Crystal record: Pt3S2Se2Te2 (Cm)

The starting structure is that of PtSe2 (P-3m1), with 1/3 of the Se replaced by Te and 1/3 of the Se replaced by S in one ordered arrangement.

PBEsol: plane-wave DFT (our DFT code), gave the structure
HSE06: hybrid DFT (VASP), at the PBEsol geometry
optPBE-vdW: plane-wave DFT (VASP), relaxed for itself

Computing times, on virtual CPUs of a shared Intel Xeon server
Method | k-points | One run
PBEsol (our DFT code) | 8×6×8 | 4 min on 1 CPU
optPBE-vdW (VASP) | 8×6×8 | not given
HSE06 (VASP) | 10×8×10 | not given
One run is the wall time to compute the 9-atom cell from scratch, at fixed geometry with those k-points, plus any analysis of its bands, orbitals and charges, which differs between methods. HSE06 (VASP) takes its exact exchange from every second k-point along each axis.

The formation energy's elemental references include the S8 molecule. HSE06 tends to make a metal's bands too wide and its moments too large, so a GGA is often nearer to measurement. optPBE-vdW is a nonlocal van der Waals functional whose exchange was fitted to molecular dimers. The density of states is a broadened average over interpolated bands, and can be 20% or more from the value at the Fermi level itself.

The crystal is monoclinic (Cm). Its primitive cell in extended XYZ format, in Å:
9
Lattice="0 3.7799 0 0.0641 0 4.9782 9.8404 -1.8899 0.1067" pbc="T T T"
S 7.749 1.89 4.046
S 5.472 1.89 1.134
Se 8.692 0 1.575
Se 2.194 0 1.259
Te 4.523 0 3.498
Te 1.085 1.89 3.651
Pt 9.749 1.89 0.237
Pt 6.597 0 0.1
Pt 3.397 1.89 4.947

Property | Method and value
Formation energy (eV/atom) | PBEsol gives −0.389, optPBE-vdW gives −0.368
Volume per atom (Å³) | PBEsol gives 20.57, optPBE-vdW gives 22.89
Bulk modulus (GPa) | PBEsol gives 61
Density of states within 0.4 eV of E_F (states/eV per atom) | PBEsol gives 0.32, HSE06 gives 0.20, optPBE-vdW gives 0.29
Shear modulus (GPa) | PBEsol gives 37
Debye temperature from elasticity (K) | PBEsol gives 238

It has no band gap in PBEsol. It has none in HSE06 either. r2SCAN in our DFT code has no result, as it relaxes the crystal to another structure. The hybrid HSE06 in our DFT code has no result, as it relaxes the crystal to another structure.

At 0 K, PBEsol finds no imaginary vibration at the zone centre.